Relaxed structures: PbSnS2

In PbSnS2, every S atom was replaced by Se or Te. Each began in the structure of PbSnS2, and the atoms and the lattice relaxed within its symmetry.

PbSnS2 (Pmm2), relaxed in PBE (VASP):
{"group": "Pmm2", "cell": {"a": 4.182, "b": 5.928, "c": 4.262}, "sites": [["Pb", "1d", 0.5, 0.5, 0.7347], ["S", "1b", 0, 0.5, 0.2477], ["S", "1c", 0.5, 0, 0.7958], ["Sn", "1a", 0, 0, 0.2218]]}

PbSnS2 (Pmm2), relaxed in r2SCAN (VASP):
{"group": "Pmm2", "cell": {"a": 4.145, "b": 5.892, "c": 4.27}, "sites": [["Pb", "1d", 0.5, 0.5, 0.7307], ["S", "1b", 0, 0.5, 0.241], ["S", "1c", 0.5, 0, 0.8084], ["Sn", "1a", 0, 0, 0.22]]}

PbSnSe2 (Pmm2), relaxed in PBE (VASP):
{"group": "Pmm2", "cell": {"a": 4.336, "b": 6.141, "c": 4.396}, "sites": [["Pb", "1d", 0.5, 0.5, 0.7373], ["Se", "1b", 0, 0.5, 0.2552], ["Se", "1c", 0.5, 0, 0.783], ["Sn", "1a", 0, 0, 0.2245]]}

PbSnSe2 (Pmm2), relaxed in r2SCAN (VASP):
{"group": "Pmm2", "cell": {"a": 4.297, "b": 6.103, "c": 4.398}, "sites": [["Pb", "1d", 0.5, 0.5, 0.7317], ["Se", "1b", 0, 0.5, 0.2541], ["Se", "1c", 0.5, 0, 0.7933], ["Sn", "1a", 0, 0, 0.2208]]}

PbSnTe2 (Pmm2), relaxed in PBE (VASP):
{"group": "Pmm2", "cell": {"a": 4.583, "b": 6.497, "c": 4.635}, "sites": [["Pb", "1d", 0.5, 0.5, 0.7393], ["Sn", "1a", 0, 0, 0.2264], ["Te", "1b", 0, 0.5, 0.2598], ["Te", "1c", 0.5, 0, 0.7745]]}

PbSnTe2 (Pmm2), relaxed in r2SCAN (VASP):
{"group": "Pmm2", "cell": {"a": 4.55, "b": 6.463, "c": 4.637}, "sites": [["Pb", "1d", 0.5, 0.5, 0.7349], ["Sn", "1a", 0, 0, 0.2215], ["Te", "1b", 0, 0.5, 0.2618], ["Te", "1c", 0.5, 0, 0.7817]]}

PbSnSe2 (Pmm2), held on the lattice of PbSnS2, relaxed in PBE (VASP):
{"group": "Pmm2", "cell": {"a": 4.182, "b": 5.928, "c": 4.262}, "sites": [["Pb", "1d", 0.5, 0.5, 0.7501], ["Se", "1b", 0, 0.5, 0.2502], ["Se", "1c", 0.5, 0, 0.7496], ["Sn", "1a", 0, 0, 0.25]]}

PbSnSe2 (Pmm2), held on the lattice of PbSnS2, relaxed in r2SCAN (VASP):
{"group": "Pmm2", "cell": {"a": 4.145, "b": 5.892, "c": 4.269}, "sites": [["Pb", "1d", 0.5, 0.5, 0.7501], ["Se", "1b", 0, 0.5, 0.25], ["Se", "1c", 0.5, 0, 0.7497], ["Sn", "1a", 0, 0, 0.2502]]}
